Relaxed structures: TaNbCN

One point defect at a time was put into TaNbCN: N vacancy; Ta-on-Nb antisite; O interstitial. The perfect cell has 28 atoms. Its lattice was held, and the atoms relaxed.

A neutral O interstitial in TaNbCN (R3m), 28-atom cell, relaxed in r2SCAN (VASP):
{"group": "R3", "cell": {"a": 8.322, "c": 15.488}, "sites": [["C", "3a", 0, 0, 0.9842], ["C", "9b", 0.0501, 0.8104, 0.6683], ["C", "9b", 0.1438, 0.426, 0.9965], ["N", "3a", 0, 0, 0.5034], ["N", "9b", 0.0495, 0.6077, 0.84], ["N", "9b", 0.1348, 0.4268, 0.5013], ["Nb", "3a", 0, 0, 0.7445], ["Nb", "9b", 0.0529, 0.8141, 0.4089], ["Nb", "9b", 0.1356, 0.4257, 0.7426], ["O", "3a", 0, 0, 0.1286], ["Ta", "3a", 0, 0, 0.2591], ["Ta", "9b", 0.0431, 0.8025, 0.9216], ["Ta", "9b", 0.1464, 0.4327, 0.2555]]}

A neutral O interstitial in TaNbCN (R3m), 28-atom cell, relaxed in PBEsol (VASP):
{"group": "R3", "cell": {"a": 8.268, "c": 15.372}, "sites": [["C", "3a", 0, 0, 0.9856], ["C", "9b", 0.0489, 0.81, 0.6683], ["C", "9b", 0.1439, 0.4264, 0.997], ["N", "3a", 0, 0, 0.5026], ["N", "9b", 0.0523, 0.6085, 0.8394], ["N", "9b", 0.1366, 0.427, 0.5013], ["Nb", "3a", 0, 0, 0.7455], ["Nb", "9b", 0.0524, 0.8141, 0.4095], ["Nb", "9b", 0.1352, 0.4237, 0.7433], ["O", "3a", 0, 0, 0.1275], ["Ta", "3a", 0, 0, 0.258], ["Ta", "9b", 0.0437, 0.8037, 0.9212], ["Ta", "9b", 0.1452, 0.4324, 0.255]]}
